Relaxed structures: Fe

In pure Fe, every Fe atom was replaced by Cr, Mo or W. Each began in the structure of Fe, and the atoms and the lattice relaxed within its symmetry.

Fe (Im-3m), spin-polarized, relaxed in PW91 (GPAW):
{"group": "Im-3m", "cell": {"a": 2.84}, "sites": [["Fe", "2a", 0, 0, 0]]}

Cr (Im-3m), relaxed in PW91 (GPAW) (doubtful):
{"group": "Im-3m", "cell": {"a": 2.848}, "sites": [["Cr", "2a", 0, 0, 0]]}

Mo (Im-3m), relaxed in PW91 (GPAW):
{"group": "Im-3m", "cell": {"a": 3.16}, "sites": [["Mo", "2a", 0, 0, 0]]}

W (Im-3m), relaxed in r2SCAN+rVV10 (VASP):
{"group": "Im-3m", "cell": {"a": 3.152}, "sites": [["W", "2a", 0, 0, 0]]}
